Relaxed structures: CoAuCu2Sn4

In CoAuCu2Sn4, every Co atom was replaced by Ni or Ag. Each began in the structure of CoAuCu2Sn4, and the atoms and the lattice relaxed within its symmetry.

CoAuCu2Sn4 (P3m1), relaxed in SCAN (VASP):
{"group": "P3m1", "cell": {"a": 4.053, "c": 10.419}, "sites": [["Au", "1a", 0, 0, 0.7532], ["Co", "1a", 0, 0, 0.0075], ["Cu", "1a", 0, 0, 0.2467], ["Cu", "1a", 0, 0, 0.4907], ["Sn", "1b", "1/3", "2/3", 0.1173], ["Sn", "1b", "1/3", "2/3", 0.6108], ["Sn", "1c", "2/3", "1/3", 0.3706], ["Sn", "1c", "2/3", "1/3", 0.9032]]}

NiAuCu2Sn4 (P3m1), relaxed in SCAN (VASP):
{"group": "P3m1", "cell": {"a": 4.089, "c": 10.28}, "sites": [["Au", "1a", 0, 0, 0.7523], ["Cu", "1a", 0, 0, 0.2472], ["Cu", "1a", 0, 0, 0.491], ["Ni", "1a", 0, 0, 0.0079], ["Sn", "1b", "1/3", "2/3", 0.1202], ["Sn", "1b", "1/3", "2/3", 0.61], ["Sn", "1c", "2/3", "1/3", 0.3705], ["Sn", "1c", "2/3", "1/3", 0.901]]}

AgAuCu2Sn4 (P3m1), relaxed in SCAN (VASP):
{"group": "P3m1", "cell": {"a": 4.213, "c": 10.575}, "sites": [["Ag", "1a", 0, 0, 0.0099], ["Au", "1a", 0, 0, 0.7397], ["Cu", "1a", 0, 0, 0.261], ["Cu", "1a", 0, 0, 0.4922], ["Sn", "1b", "1/3", "2/3", 0.1514], ["Sn", "1b", "1/3", "2/3", 0.608], ["Sn", "1c", "2/3", "1/3", 0.3731], ["Sn", "1c", "2/3", "1/3", 0.8646]]}

AgAuCu2Sn4 (P3m1), held on the lattice of CoAuCu2Sn4, relaxed in PBE (VASP):
{"group": "P3m1", "cell": {"a": 4.131, "c": 10.637}, "sites": [["Ag", "1a", 0, 0, 0.0104], ["Au", "1a", 0, 0, 0.7402], ["Cu", "1a", 0, 0, 0.2595], ["Cu", "1a", 0, 0, 0.4904], ["Sn", "1b", "1/3", "2/3", 0.1493], ["Sn", "1b", "1/3", "2/3", 0.6033], ["Sn", "1c", "2/3", "1/3", 0.3741], ["Sn", "1c", "2/3", "1/3", 0.8727]]}

AgAuCu2Sn4 (P3m1), held on the lattice of CoAuCu2Sn4, relaxed in SCAN (VASP):
{"group": "P3m1", "cell": {"a": 4.053, "c": 10.42}, "sites": [["Ag", "1a", 0, 0, 0.0105], ["Au", "1a", 0, 0, 0.7397], ["Cu", "1a", 0, 0, 0.2596], ["Cu", "1a", 0, 0, 0.4907], ["Sn", "1b", "1/3", "2/3", 0.1504], ["Sn", "1b", "1/3", "2/3", 0.6057], ["Sn", "1c", "2/3", "1/3", 0.3741], ["Sn", "1c", "2/3", "1/3", 0.8693]]}
